Relaxed structures: VTaSe4

A uniaxial stress strained VTaSe4 along [001]. Positive strain is tensile. Indices refer to the conventional cell of the ordered crystal (Cmmm). On the tetragonal axes of the simpler crystal in which V and Ta aren't told apart, [001] is of the type <001>. The atoms and the rest of the lattice relaxed, so that the only stress is the imposed one.

VTaSe4 (Cmmm), -1.5% uniaxial strain along [001], spin-polarized, relaxed in PBE (GPAW):
{"group": "Cmmm", "cell": {"a": 8.71, "b": 8.887, "c": 3.518}, "sites": [["Se", "4h", 0.1996, 0, 0.5], ["Se", "4i", 0, 0.2927, 0], ["Ta", "2c", 0, 0.5, 0.5], ["V", "2a", 0, 0, 0]]}

VTaSe4 (Cmmm), -0.75% uniaxial strain along [001], spin-polarized, relaxed in PBE (GPAW):
{"group": "Cmmm", "cell": {"a": 8.688, "b": 8.873, "c": 3.545}, "sites": [["Se", "4h", 0.1989, 0, 0.5], ["Se", "4i", 0, 0.2933, 0], ["Ta", "2c", 0, 0.5, 0.5], ["V", "2a", 0, 0, 0]]}

VTaSe4 (Cmmm), +0.75% uniaxial strain along [001], spin-polarized, relaxed in PBE (GPAW):
{"group": "Cmmm", "cell": {"a": 8.642, "b": 8.844, "c": 3.598}, "sites": [["Se", "4h", 0.1974, 0, 0.5], ["Se", "4i", 0, 0.2946, 0], ["Ta", "2c", 0, 0.5, 0.5], ["V", "2a", 0, 0, 0]]}

VTaSe4 (Cmmm), +1.5% uniaxial strain along [001], spin-polarized, relaxed in PBE (GPAW):
{"group": "Cmmm", "cell": {"a": 8.62, "b": 8.828, "c": 3.625}, "sites": [["Se", "4h", 0.1967, 0, 0.5], ["Se", "4i", 0, 0.2952, 0], ["Ta", "2c", 0, 0.5, 0.5], ["V", "2a", 0, 0, 0]]}

VTaSe4 (Cmmm), +1.5% uniaxial strain along [001], other dimensions held, spin-polarized, relaxed in PBE (GPAW):
{"group": "Cmmm", "cell": {"a": 8.665, "b": 8.858, "c": 3.625}, "sites": [["Se", "4h", 0.1968, 0, 0.5], ["Se", "4i", 0, 0.2957, 0], ["Ta", "2c", 0, 0.5, 0.5], ["V", "2a", 0, 0, 0]]}
